Relaxed structures: Nb

Films of Nb with (001) faces were cut to different thicknesses. Each has the bulk's composition, and bare surfaces. The in-plane lattice was held at the bulk's, and all atoms relaxed.

The (001) surface of Nb (Im-3m), 9.8 Å film, relaxed in PBEsol (VASP):
6
Lattice="3.2705 0 0 0 3.2705 0 0 0 21.1764" pbc="T T F"
Nb 1.635 1.635 6.664
Nb 0 0 8.12
Nb 1.635 1.635 9.721
Nb 0 0 11.456
Nb 1.635 1.635 13.056
Nb 0 0 14.512

The (001) surface of Nb (Im-3m), 19.6 Å film, relaxed in PBEsol (VASP):
12
Lattice="3.2705 0 0 0 3.2705 0 0 0 30.9881" pbc="T T F"
Nb 1.635 1.635 6.655
Nb 0 0 8.1
Nb 1.635 1.635 9.724
Nb 0 0 11.418
Nb 1.635 1.635 13.021
Nb 0 0 14.664
Nb 1.635 1.635 16.324
Nb 0 0 17.968
Nb 1.635 1.635 19.57
Nb 0 0 21.264
Nb 1.635 1.635 22.888
Nb 0 0 24.333
